Relaxed structures: VFeC

Hydrostatic pressure was applied to VFeC. The atoms and the lattice relaxed at each pressure.

VFeC (P3m1), at 2 GPa, spin-polarized, relaxed in PBEsol (VASP):
{"group": "P3m1", "cell": {"a": 2.853, "c": 4.137}, "sites": [["C", "1a", 0, 0, 0.9839], ["Fe", "1c", "2/3", "1/3", 0.7606], ["V", "1b", "1/3", "2/3", 0.2554]]}

VFeC (P3m1), at 4 GPa, spin-polarized, relaxed in PBEsol (VASP):
{"group": "P3m1", "cell": {"a": 2.846, "c": 4.124}, "sites": [["C", "1a", 0, 0, 0.9838], ["Fe", "1c", "2/3", "1/3", 0.76], ["V", "1b", "1/3", "2/3", 0.2562]]}

VFeC (P3m1), at 8 GPa, spin-polarized, relaxed in PBEsol (VASP):
{"group": "P3m1", "cell": {"a": 2.833, "c": 4.1}, "sites": [["C", "1a", 0, 0, 0.9835], ["Fe", "1c", "2/3", "1/3", 0.7588], ["V", "1b", "1/3", "2/3", 0.2576]]}
